Relaxed structures: VMoO5

In VMoO5, one O atom in 20 (2-fold site) was replaced by Ge or Br. All runs used one cell of 28 atoms, in which the atoms and the lattice relaxed.

Ge substituting for O (2-fold site) in VMoO5 (P4/n), 1 in 20, spin-polarized, relaxed in PBEsol:
28
Lattice="6.5575 0 4.2503 -0.0333 6.5905 4.296 -6.6241 0.0001 4.3416" pbc="T T T"
O 1.411 0.09 0.982
O -3.332 0.032 3.09
O 0.083 1.39 3.265
V -0.019 3.295 3.265
O -1.525 0.108 5.289
O 3.307 1.826 5.329
O -0.204 3.295 5.272
Mo 4.382 3.295 5.28
O 3.306 4.764 5.329
O -1.525 6.482 5.289
O -3.496 2.044 5.542
O -3.496 4.547 5.542
V -3.374 0.01 5.769
V -0.241 3.295 6.938
Ge -3.867 3.295 6.985
O 3.226 6.558 7.341
O 1.555 3.295 7.418
O 4.582 3.296 7.355
O -0.225 1.48 7.482
O -0.225 5.11 7.482
O -2.103 3.296 7.641
Mo 3.048 3.295 8.356
Mo -0.113 0.056 8.559
Mo -0.113 6.534 8.559
O 1.344 6.501 9.573
O -0.425 3.296 9.873
V 3.183 6.58 10.019
O 0.017 5.201 11.857

Br substituting for O (2-fold site) in VMoO5 (P4/n), 1 in 20, spin-polarized, relaxed in PBEsol:
28
Lattice="5.6981 0.0004 3.9008 -0.8241 6.5526 5.0744 -7.3507 0.0054 6.2543" pbc="T T T"
O 1.354 0.026 1.021
O -2.839 0.188 3.672
V -1.052 3.277 3.67
Mo 5.534 0.004 3.968
O -0.722 1.618 4.35
O -0.721 4.936 4.349
O 2.223 1.681 5.125
O 4.266 0.121 5.19
Mo -3.895 3.279 5.819
V 2.42 0.062 6.019
O 4.048 3.277 5.97
O -4.078 1.714 6.702
O -4.075 4.845 6.701
O -1.952 3.279 7.054
O 2.861 6.367 7.57
O 2.932 3.278 8.37
V -1.603 3.28 8.649
Br -6.151 3.281 8.817
O 0.244 3.28 8.816
O -1.546 1.451 9.19
O -1.547 5.108 9.189
O -3.276 3.28 9.48
Mo -1.815 6.552 10.219
Mo -4.502 3.282 10.788
O -0.296 6.529 11.172
O -5.126 4.879 11.376
O -3.082 6.438 11.442
V -4.929 6.498 12.27
